Relaxed structures: Ga4SnSb2Te

Biaxial strain was applied to Ga4SnSb2Te in the (001) plane. Positive strain is tensile. Indices refer to the conventional cell of the ordered crystal (Fmm2). The atoms and the rest of the lattice relaxed, so that the only stress is the imposed one.

Ga4SnSb2Te (Fmm2), relaxed in r2SCAN+D3(BJ):
{"group": "Fmm2", "cell": {"a": 8.677, "b": 25.973, "c": 12.323}, "sites": [["Ga", "8c", 0, 0.0823, 0.1876], ["Ga", "8c", 0, 0.0851, 0.7083], ["Ga", "8c", 0, 0.25, 0.6985], ["Ga", "8d", 0.2304, 0, 0.9511], ["Ga", "16e", 0.2354, 0.1666, 0.9517], ["Sb", "8b", 0.25, 0.25, 0.0753], ["Sb", "16e", 0.2394, 0.0833, 0.5752], ["Sn", "4a", 0, 0, 0.8173], ["Sn", "8c", 0, 0.1691, 0.8219], ["Te", "4a", 0, 0, 0.3273], ["Te", "8c", 0, 0.1634, 0.3266]]}

Ga4SnSb2Te (Fmm2), relaxed in HSE06:
{"group": "Fmm2", "cell": {"a": 8.724, "b": 26.168, "c": 12.418}, "sites": [["Ga", "8c", 0, 0.0824, 0.1877], ["Ga", "8c", 0, 0.0851, 0.7085], ["Ga", "8c", 0, 0.2497, 0.6984], ["Ga", "8d", 0.2299, 0, 0.9515], ["Ga", "16e", 0.2352, 0.1666, 0.952], ["Sb", "8b", 0.25, 0.25, 0.075], ["Sb", "16e", 0.2394, 0.0833, 0.5752], ["Sn", "4a", 0, 0, 0.8169], ["Sn", "8c", 0, 0.1691, 0.8217], ["Te", "4a", 0, 0, 0.3271], ["Te", "8c", 0, 0.1634, 0.3264]]}

Ga4SnSb2Te (Fmm2), +0.8% biaxial strain in the (001) plane, relaxed in r2SCAN:
{"group": "Fmm2", "cell": {"a": 8.796, "b": 26.327, "c": 12.307}, "sites": [["Ga", "8c", 0, 0.0825, 0.795], ["Ga", "8c", 0, 0.0849, 0.2744], ["Ga", "8c", 0, 0.2495, 0.2842], ["Ga", "8d", 0.2307, 0, 0.0315], ["Ga", "16e", 0.2355, 0.1667, 0.0308], ["Sb", "8b", 0.25, 0.25, 0.4072], ["Sb", "16e", 0.24, 0.0833, 0.4073], ["Sn", "4a", 0, 0, 0.1653], ["Sn", "8c", 0, 0.1688, 0.1607], ["Te", "4a", 0, 0, 0.6552], ["Te", "8c", 0, 0.1637, 0.656]]}

Ga4SnSb2Te (Fmm2), +0.8% biaxial strain in the (001) plane, relaxed in PBEsol:
{"group": "Fmm2", "cell": {"a": 8.77, "b": 26.239, "c": 12.234}, "sites": [["Ga", "8c", 0, 0.0822, 0.7952], ["Ga", "8c", 0, 0.0853, 0.2741], ["Ga", "8c", 0, 0.2494, 0.7839], ["Ga", "8d", 0.2311, 0, 0.0319], ["Ga", "16e", 0.2361, 0.1667, 0.031], ["Sb", "8b", 0.25, 0.25, 0.4069], ["Sb", "16e", 0.2393, 0.0833, 0.4074], ["Sn", "4a", 0, 0, 0.166], ["Sn", "8c", 0, 0.1694, 0.1608], ["Te", "4a", 0, 0, 0.6547], ["Te", "8c", 0, 0.1633, 0.6555]]}

Ga4SnSb2Te (Fmm2), +0.8% biaxial strain in the (001) plane, relaxed in r2SCAN+D3(BJ):
{"group": "Fmm2", "cell": {"a": 8.746, "b": 26.182, "c": 12.235}, "sites": [["Ga", "8c", 0, 0.0824, 0.795], ["Ga", "8c", 0, 0.085, 0.2742], ["Ga", "8c", 0, 0.2498, 0.2841], ["Ga", "8d", 0.2304, 0, 0.0315], ["Ga", "16e", 0.2355, 0.1667, 0.0309], ["Sb", "8b", 0.25, 0.25, 0.4073], ["Sb", "16e", 0.2397, 0.0833, 0.4073], ["Sn", "4a", 0, 0, 0.1655], ["Sn", "8c", 0, 0.169, 0.1608], ["Te", "4a", 0, 0, 0.6551], ["Te", "8c", 0, 0.1636, 0.6559]]}

Ga4SnSb2Te (Fmm2), +0.8% biaxial strain in the (001) plane, relaxed in HSE06:
{"group": "Fmm2", "cell": {"a": 8.793, "b": 26.374, "c": 12.326}, "sites": [["Ga", "8c", 0, 0.0826, 0.7948], ["Ga", "8c", 0, 0.0849, 0.2741], ["Ga", "8c", 0, 0.2493, 0.2845], ["Ga", "8d", 0.2286, 0, 0.0308], ["Ga", "16e", 0.2344, 0.1666, 0.0305], ["Sb", "8b", 0.25, 0.25, 0.4078], ["Sb", "16e", 0.2397, 0.0833, 0.4073], ["Sn", "4a", 0, 0, 0.166], ["Sn", "8c", 0, 0.1688, 0.1611], ["Te", "4a", 0, 0, 0.6552], ["Te", "8c", 0, 0.1636, 0.6561]]}

Ga4SnSb2Te (Fmm2), +1.6% biaxial strain in the (001) plane, relaxed in r2SCAN:
{"group": "Fmm2", "cell": {"a": 8.866, "b": 26.536, "c": 12.221}, "sites": [["Ga", "8c", 0, 0.0826, 0.795], ["Ga", "8c", 0, 0.0848, 0.2743], ["Ga", "8c", 0, 0.2494, 0.2842], ["Ga", "8d", 0.2306, 0, 0.0315], ["Ga", "16e", 0.2354, 0.1667, 0.0309], ["Sb", "8b", 0.25, 0.25, 0.4072], ["Sb", "16e", 0.2404, 0.0833, 0.4073], ["Sn", "4a", 0, 0, 0.1656], ["Sn", "8c", 0, 0.1686, 0.1608], ["Te", "4a", 0, 0, 0.655], ["Te", "8c", 0, 0.1639, 0.6559]]}

Ga4SnSb2Te (Fmm2), +1.6% biaxial strain in the (001) plane, relaxed in PBEsol:
{"group": "Fmm2", "cell": {"a": 8.839, "b": 26.448, "c": 12.141}, "sites": [["Ga", "8c", 0, 0.0823, 0.7952], ["Ga", "8c", 0, 0.0852, 0.2741], ["Ga", "8c", 0, 0.2496, 0.7839], ["Ga", "8d", 0.2311, 0, 0.032], ["Ga", "16e", 0.2361, 0.1667, 0.031], ["Sb", "8b", 0.25, 0.25, 0.407], ["Sb", "16e", 0.2397, 0.0833, 0.4074], ["Sn", "4a", 0, 0, 0.1663], ["Sn", "8c", 0, 0.1692, 0.1609], ["Te", "4a", 0, 0, 0.6544], ["Te", "8c", 0, 0.1635, 0.6553]]}

Ga4SnSb2Te (Fmm2), +1.6% biaxial strain in the (001) plane, relaxed in r2SCAN+D3(BJ):
{"group": "Fmm2", "cell": {"a": 8.816, "b": 26.39, "c": 12.149}, "sites": [["Ga", "8c", 0, 0.0825, 0.795], ["Ga", "8c", 0, 0.085, 0.2742], ["Ga", "8c", 0, 0.2497, 0.2841], ["Ga", "8d", 0.2308, 0, 0.0316], ["Ga", "16e", 0.2357, 0.1667, 0.0309], ["Sb", "8b", 0.25, 0.25, 0.4072], ["Sb", "16e", 0.2401, 0.0833, 0.4073], ["Sn", "4a", 0, 0, 0.1657], ["Sn", "8c", 0, 0.1688, 0.1609], ["Te", "4a", 0, 0, 0.6548], ["Te", "8c", 0, 0.1637, 0.6557]]}

Ga4SnSb2Te (Fmm2), +1.6% biaxial strain in the (001) plane, relaxed in HSE06:
{"group": "Fmm2", "cell": {"a": 8.862, "b": 26.584, "c": 12.239}, "sites": [["Ga", "8c", 0, 0.0827, 0.7948], ["Ga", "8c", 0, 0.0848, 0.2741], ["Ga", "8c", 0, 0.249, 0.2847], ["Ga", "8d", 0.2284, 0, 0.0307], ["Ga", "16e", 0.2343, 0.1666, 0.0305], ["Sb", "8b", 0.25, 0.25, 0.4078], ["Sb", "16e", 0.24, 0.0833, 0.4073], ["Sn", "4a", 0, 0, 0.1662], ["Sn", "8c", 0, 0.1686, 0.1612], ["Te", "4a", 0, 0, 0.6551], ["Te", "8c", 0, 0.1638, 0.656]]}

Ga4SnSb2Te (Fmm2), +2.4% biaxial strain in the (001) plane, relaxed in r2SCAN:
{"group": "Fmm2", "cell": {"a": 8.936, "b": 26.745, "c": 12.133}, "sites": [["Ga", "8c", 0, 0.0827, 0.795], ["Ga", "8c", 0, 0.0848, 0.2743], ["Ga", "8c", 0, 0.2492, 0.2843], ["Ga", "8d", 0.2305, 0, 0.0315], ["Ga", "16e", 0.2354, 0.1667, 0.0309], ["Sb", "8b", 0.25, 0.25, 0.4073], ["Sb", "16e", 0.2407, 0.0833, 0.4072], ["Sn", "4a", 0, 0, 0.1658], ["Sn", "8c", 0, 0.1684, 0.1609], ["Te", "4a", 0, 0, 0.6548], ["Te", "8c", 0, 0.164, 0.6557]]}

Ga4SnSb2Te (Fmm2), +2.4% biaxial strain in the (001) plane, relaxed in PBEsol:
{"group": "Fmm2", "cell": {"a": 8.909, "b": 26.656, "c": 12.046}, "sites": [["Ga", "8c", 0, 0.0824, 0.7953], ["Ga", "8c", 0, 0.0851, 0.274], ["Ga", "8c", 0, 0.2498, 0.7839], ["Ga", "8d", 0.2311, 0, 0.032], ["Ga", "16e", 0.2361, 0.1667, 0.031], ["Sb", "8b", 0.25, 0.25, 0.407], ["Sb", "16e", 0.24, 0.0833, 0.4073], ["Sn", "4a", 0, 0, 0.1665], ["Sn", "8c", 0, 0.1691, 0.161], ["Te", "4a", 0, 0, 0.6542], ["Te", "8c", 0, 0.1636, 0.6552]]}

Ga4SnSb2Te (Fmm2), +2.4% biaxial strain in the (001) plane, relaxed in r2SCAN+D3(BJ):
{"group": "Fmm2", "cell": {"a": 8.885, "b": 26.598, "c": 12.058}, "sites": [["Ga", "8c", 0, 0.0825, 0.795], ["Ga", "8c", 0, 0.0849, 0.2741], ["Ga", "8c", 0, 0.2495, 0.2841], ["Ga", "8d", 0.2308, 0, 0.0316], ["Ga", "16e", 0.2357, 0.1667, 0.031], ["Sb", "8b", 0.25, 0.25, 0.4072], ["Sb", "16e", 0.2405, 0.0833, 0.4073], ["Sn", "4a", 0, 0, 0.1659], ["Sn", "8c", 0, 0.1687, 0.161], ["Te", "4a", 0, 0, 0.6546], ["Te", "8c", 0, 0.1639, 0.6556]]}

Ga4SnSb2Te (Fmm2), +2.4% biaxial strain in the (001) plane, relaxed in HSE06:
{"group": "Fmm2", "cell": {"a": 8.932, "b": 26.793, "c": 12.161}, "sites": [["Ga", "8c", 0, 0.0828, 0.7943], ["Ga", "8c", 0, 0.0847, 0.2746], ["Ga", "8c", 0, 0.249, 0.2846], ["Ga", "8d", 0.2289, 0, 0.0311], ["Ga", "16e", 0.2345, 0.1666, 0.0306], ["Sb", "8b", 0.25, 0.25, 0.4076], ["Sb", "16e", 0.2409, 0.0833, 0.4072], ["Sn", "4a", 0, 0, 0.1672], ["Sn", "8c", 0, 0.1685, 0.1617], ["Te", "4a", 0, 0, 0.6541], ["Te", "8c", 0, 0.1639, 0.6552]]}

Ga4SnSb2Te (Fmm2), +2.4% biaxial strain in the (001) plane, other dimensions held, relaxed in r2SCAN:
{"group": "Fmm2", "cell": {"a": 8.936, "b": 26.745, "c": 12.391}, "sites": [["Ga", "8c", 0, 0.0828, 0.7946], ["Ga", "8c", 0, 0.0847, 0.2748], ["Ga", "8c", 0, 0.2489, 0.2844], ["Ga", "8d", 0.23, 0, 0.0313], ["Ga", "16e", 0.2348, 0.1667, 0.0307], ["Sb", "8b", 0.25, 0.25, 0.4073], ["Sb", "16e", 0.2409, 0.0833, 0.4072], ["Sn", "4a", 0, 0, 0.1655], ["Sn", "8c", 0, 0.1682, 0.1609], ["Te", "4a", 0, 0, 0.6553], ["Te", "8c", 0, 0.1641, 0.6561]]}

Ga4SnSb2Te (Fmm2), +2.4% biaxial strain in the (001) plane, other dimensions held, relaxed in PBEsol:
{"group": "Fmm2", "cell": {"a": 8.909, "b": 26.656, "c": 12.326}, "sites": [["Ga", "8c", 0, 0.0825, 0.7949], ["Ga", "8c", 0, 0.085, 0.2746], ["Ga", "8c", 0, 0.2498, 0.2841], ["Ga", "8d", 0.2307, 0, 0.0318], ["Ga", "16e", 0.2356, 0.1667, 0.0309], ["Sb", "8b", 0.25, 0.25, 0.4069], ["Sb", "16e", 0.2401, 0.0833, 0.4073], ["Sn", "4a", 0, 0, 0.1659], ["Sn", "8c", 0, 0.1687, 0.1608], ["Te", "4a", 0, 0, 0.6549], ["Te", "8c", 0, 0.1638, 0.6557]]}

Ga4SnSb2Te (Fmm2), +2.4% biaxial strain in the (001) plane, other dimensions held, relaxed in r2SCAN+D3(BJ):
{"group": "Fmm2", "cell": {"a": 8.885, "b": 26.598, "c": 12.323}, "sites": [["Ga", "8c", 0, 0.0827, 0.7947], ["Ga", "8c", 0, 0.0848, 0.2746], ["Ga", "8c", 0, 0.2491, 0.2843], ["Ga", "8d", 0.2303, 0, 0.0314], ["Ga", "16e", 0.2351, 0.1667, 0.0308], ["Sb", "8b", 0.25, 0.25, 0.4072], ["Sb", "16e", 0.2406, 0.0833, 0.4072], ["Sn", "4a", 0, 0, 0.1655], ["Sn", "8c", 0, 0.1684, 0.1609], ["Te", "4a", 0, 0, 0.6551], ["Te", "8c", 0, 0.1639, 0.6559]]}

Ga4SnSb2Te (Fmm2), +2.4% biaxial strain in the (001) plane, other dimensions held, relaxed in HSE06:
{"group": "Fmm2", "cell": {"a": 8.932, "b": 26.793, "c": 12.422}, "sites": [["Ga", "8c", 0, 0.0828, 0.7943], ["Ga", "8c", 0, 0.0847, 0.2748], ["Ga", "8c", 0, 0.2489, 0.2845], ["Ga", "8d", 0.2295, 0, 0.0311], ["Ga", "16e", 0.2347, 0.1666, 0.0305], ["Sb", "8b", 0.25, 0.25, 0.4075], ["Sb", "16e", 0.2408, 0.0833, 0.4072], ["Sn", "4a", 0, 0, 0.1663], ["Sn", "8c", 0, 0.1683, 0.1613], ["Te", "4a", 0, 0, 0.6551], ["Te", "8c", 0, 0.1639, 0.6559]]}
